Relaxed structures: SnGe

One point defect at a time was put into SnGe: Ge vacancy (site 1 of 6); Sn interstitial. The perfect cell has 36 atoms. Its lattice was held, and the atoms relaxed.

SnGe (P3m1), relaxed in PBEsol (GPAW):
{"group": "P3m1", "cell": {"a": 4.315, "c": 21.353}, "sites": [["Ge", "1a", 0, 0, 0.1269], ["Ge", "1b", "1/3", "2/3", 0.2928], ["Ge", "1b", "1/3", "2/3", 0.4086], ["Ge", "1b", "1/3", "2/3", 0.9272], ["Ge", "1c", "2/3", "1/3", 0.0934], ["Ge", "1c", "2/3", "1/3", 0.4418], ["Sn", "1a", 0, 0, 0.2514], ["Sn", "1a", 0, 0, 0.6194], ["Sn", "1a", 0, 0, 0.7502], ["Sn", "1b", "1/3", "2/3", 0.8039], ["Sn", "1c", "2/3", "1/3", 0.5656], ["Sn", "1c", "2/3", "1/3", 0.9689]]}

A neutral Ge vacancy (site 1 of 6) in SnGe (P3m1), 36-atom cell, relaxed in PBEsol (GPAW):
{"group": "P31m", "cell": {"a": 7.473, "c": 21.353}, "sites": [["Ge", "1a", 0, 0, 0.5625], ["Ge", "2b", "1/3", "2/3", 0.5627], ["Ge", "2b", "1/3", "2/3", 0.9161], ["Ge", "3c", 0, 0.277, 0.0602], ["Ge", "3c", 0, 0.334, 0.5983], ["Ge", "3c", 0, 0.3352, 0.7156], ["Ge", "3c", 0, 0.6585, 0.8857], ["Sn", "1a", 0, 0, 0.4361], ["Sn", "1a", 0, 0, 0.9426], ["Sn", "2b", "1/3", "2/3", 0.0413], ["Sn", "2b", "1/3", "2/3", 0.4371], ["Sn", "3c", 0, 0.3303, 0.1851], ["Sn", "3c", 0, 0.665, 0.379], ["Sn", "3c", 0, 0.6674, 0.2459], ["Sn", "3c", 0, 0.6701, 0.7595]]}

A neutral Sn interstitial in SnGe (P3m1), 36-atom cell, relaxed in PBEsol (GPAW):
37
Lattice="6.4719 3.7366 0 6.4719 -3.7366 0 0 0 -21.3532" pbc="T T T"
Sn 6.513 -1.164 -20.786
Sn 2.32 -1.166 -20.696
Sn 10.909 -1.071 -20.697
Ge 8.724 -2.355 -19.947
Ge 6.593 1.33 -19.898
Ge 4.467 -2.352 -19.557
Sn 8.313 -2.493 -17.334
Sn 6.246 0.995 -17.274
Sn 3.953 -0.836 -17.05
Sn 12.074 0.148 -17.104
Sn 8.899 0.176 -16.262
Sn 4.804 -2.378 -14.441
Sn 2.685 0.407 -14.356
Sn 6.776 2.201 -14.385
Sn 8.4 -0.411 -13.332
Sn 11.115 -1.017 -12.165
Sn 5.402 -0.224 -12.173
Sn 2.657 -1.51 -11.984
Sn 7.057 -2.915 -11.941
Ge 6.429 -1.151 -9.602
Ge 10.858 -1.101 -9.465
Ge 2.215 -1.175 -9.358
Ge 8.665 -2.363 -8.829
Ge 6.503 1.336 -8.753
Ge 4.372 -2.389 -8.659
Ge 8.691 -2.387 -6.335
Ge 6.536 1.327 -6.279
Ge 4.397 -2.401 -6.2
Sn 6.571 -3.656 -5.394
Sn 4.365 0.113 -5.396
Sn 8.691 0.082 -5.393
Ge 6.554 -3.658 -2.738
Ge 4.366 0.107 -2.738
Ge 8.691 0.085 -2.739
Ge 6.519 -1.163 -2.078
Ge 2.239 -1.171 -2.011
Ge 10.857 -1.132 -2.014
